Relaxed structures: W2Rh9Zn

In W2Rh9Zn, one Zn atom in 4 was replaced by Li, Ga or In. All runs used one cell of 48 atoms, in which the atoms and the lattice relaxed.

W2Rh9Zn (P4/mmm), relaxed in r2SCAN+D3(BJ)-ATM:
{"group": "P4/mmm", "cell": {"a": 3.822, "c": 11.414}, "sites": [["Rh", "1c", 0.5, 0.5, 0], ["Rh", "2e", 0, 0.5, 0.5], ["Rh", "2h", 0.5, 0.5, 0.3357], ["Rh", "4i", 0, 0.5, 0.1703], ["W", "2g", 0, 0, 0.326], ["Zn", "1a", 0, 0, 0]]}

Li substituting for Zn in W2Rh9Zn (P4/mmm), 1 in 4, relaxed in r2SCAN:
{"group": "I4/mmm", "cell": {"a": 7.657, "c": 22.839}, "sites": [["Li", "2a", 0, 0, 0], ["Rh", "8h", 0.2469, 0.2469, 0.5], ["Rh", "16m", 0.2499, 0.2499, 0.1678], ["Rh", "16n", 0, 0.25, 0.2498], ["Rh", "16n", 0, 0.25, 0.4146], ["Rh", "16n", 0, 0.2501, 0.0845], ["W", "4e", 0, 0, 0.1619], ["W", "4e", 0, 0, 0.3367], ["W", "8g", 0, 0.5, 0.163], ["Zn", "2b", 0, 0, 0.5], ["Zn", "4c", 0, 0.5, 0]]}

Li substituting for Zn in W2Rh9Zn (P4/mmm), 1 in 4, relaxed in PBEsol:
{"group": "I4/mmm", "cell": {"a": 7.619, "c": 22.748}, "sites": [["Li", "2a", 0, 0, 0], ["Rh", "8h", 0.2469, 0.2469, 0.5], ["Rh", "16m", 0.2499, 0.2499, 0.1677], ["Rh", "16n", 0, 0.25, 0.0844], ["Rh", "16n", 0, 0.25, 0.2499], ["Rh", "16n", 0, 0.25, 0.4147], ["W", "4e", 0, 0, 0.1622], ["W", "4e", 0, 0, 0.3365], ["W", "8g", 0, 0.5, 0.1632], ["Zn", "2b", 0, 0, 0.5], ["Zn", "4c", 0, 0.5, 0]]}

Li substituting for Zn in W2Rh9Zn (P4/mmm), 1 in 4, relaxed in r2SCAN+D3(BJ)-ATM:
{"group": "I4/mmm", "cell": {"a": 7.643, "c": 22.788}, "sites": [["Li", "2a", 0, 0, 0], ["Rh", "8h", 0.247, 0.247, 0.5], ["Rh", "16m", 0.2499, 0.2499, 0.1677], ["Rh", "16n", 0, 0.25, 0.4148], ["Rh", "16n", 0, 0.25, 0.2498], ["Rh", "16n", 0, 0.25, 0.0843], ["W", "4e", 0, 0, 0.1619], ["W", "4e", 0, 0, 0.3367], ["W", "8g", 0, 0.5, 0.163], ["Zn", "2b", 0, 0, 0.5], ["Zn", "4c", 0, 0.5, 0]]}

Ga substituting for Zn in W2Rh9Zn (P4/mmm), 1 in 4, relaxed in r2SCAN:
{"group": "I4/mmm", "cell": {"a": 7.657, "c": 22.902}, "sites": [["Ga", "2a", 0, 0, 0], ["Rh", "8h", 0.2484, 0.2484, 0], ["Rh", "16m", 0.25, 0.25, 0.3321], ["Rh", "16n", 0, 0.2497, 0.0855], ["Rh", "16n", 0, 0.2501, 0.25], ["Rh", "16n", 0, 0.2502, 0.4149], ["W", "4e", 0, 0, 0.1636], ["W", "4e", 0, 0, 0.3373], ["W", "8g", 0, 0.5, 0.1631], ["Zn", "2b", 0, 0, 0.5], ["Zn", "4c", 0, 0.5, 0]]}

Ga substituting for Zn in W2Rh9Zn (P4/mmm), 1 in 4, relaxed in PBEsol:
{"group": "I4/mmm", "cell": {"a": 7.619, "c": 22.812}, "sites": [["Ga", "2a", 0, 0, 0], ["Rh", "8h", 0.2487, 0.2487, 0], ["Rh", "16m", 0.25, 0.25, 0.3322], ["Rh", "16n", 0, 0.2498, 0.0854], ["Rh", "16n", 0, 0.2501, 0.25], ["Rh", "16n", 0, 0.2501, 0.415], ["W", "4e", 0, 0, 0.1638], ["W", "4e", 0, 0, 0.337], ["W", "8g", 0, 0.5, 0.1633], ["Zn", "2b", 0, 0, 0.5], ["Zn", "4c", 0, 0.5, 0]]}

Ga substituting for Zn in W2Rh9Zn (P4/mmm), 1 in 4, relaxed in r2SCAN+D3(BJ)-ATM:
{"group": "I4/mmm", "cell": {"a": 7.643, "c": 22.851}, "sites": [["Ga", "2a", 0, 0, 0], ["Rh", "8h", 0.2485, 0.2485, 0], ["Rh", "16m", 0.25, 0.25, 0.3322], ["Rh", "16n", 0, 0.2497, 0.0854], ["Rh", "16n", 0, 0.2501, 0.25], ["Rh", "16n", 0, 0.2501, 0.415], ["W", "4e", 0, 0, 0.1636], ["W", "4e", 0, 0, 0.3373], ["W", "8g", 0, 0.5, 0.1631], ["Zn", "2b", 0, 0, 0.5], ["Zn", "4c", 0, 0.5, 0]]}

In substituting for Zn in W2Rh9Zn (P4/mmm), 1 in 4, relaxed in r2SCAN:
{"group": "I4/mmm", "cell": {"a": 7.67, "c": 23.001}, "sites": [["In", "2a", 0, 0, 0], ["Rh", "8h", 0.2446, 0.2446, 0.5], ["Rh", "16m", 0.2499, 0.2499, 0.3317], ["Rh", "16n", 0, 0.2493, 0.4138], ["Rh", "16n", 0, 0.2497, 0.2499], ["Rh", "16n", 0, 0.2532, 0.0867], ["W", "4e", 0, 0, 0.1628], ["W", "4e", 0, 0, 0.3367], ["W", "8g", 0, 0.5, 0.1641], ["Zn", "2b", 0, 0, 0.5], ["Zn", "4c", 0, 0.5, 0]]}

In substituting for Zn in W2Rh9Zn (P4/mmm), 1 in 4, relaxed in PBEsol:
{"group": "I4/mmm", "cell": {"a": 7.632, "c": 22.911}, "sites": [["In", "2a", 0, 0, 0], ["Rh", "8h", 0.2445, 0.2445, 0.5], ["Rh", "16m", 0.2499, 0.2499, 0.3318], ["Rh", "16n", 0, 0.2494, 0.4139], ["Rh", "16n", 0, 0.2497, 0.2499], ["Rh", "16n", 0, 0.2531, 0.0866], ["W", "4e", 0, 0, 0.1631], ["W", "4e", 0, 0, 0.3364], ["W", "8g", 0, 0.5, 0.1643], ["Zn", "2b", 0, 0, 0.5], ["Zn", "4c", 0, 0.5, 0]]}

In substituting for Zn in W2Rh9Zn (P4/mmm), 1 in 4, relaxed in r2SCAN+D3(BJ)-ATM:
{"group": "I4/mmm", "cell": {"a": 7.656, "c": 22.95}, "sites": [["In", "2a", 0, 0, 0], ["Rh", "8h", 0.2447, 0.2447, 0.5], ["Rh", "16m", 0.2499, 0.2499, 0.3317], ["Rh", "16n", 0, 0.2493, 0.4139], ["Rh", "16n", 0, 0.2497, 0.2499], ["Rh", "16n", 0, 0.2532, 0.0866], ["W", "4e", 0, 0, 0.1628], ["W", "4e", 0, 0, 0.3366], ["W", "8g", 0, 0.5, 0.1641], ["Zn", "2b", 0, 0, 0.5], ["Zn", "4c", 0, 0.5, 0]]}
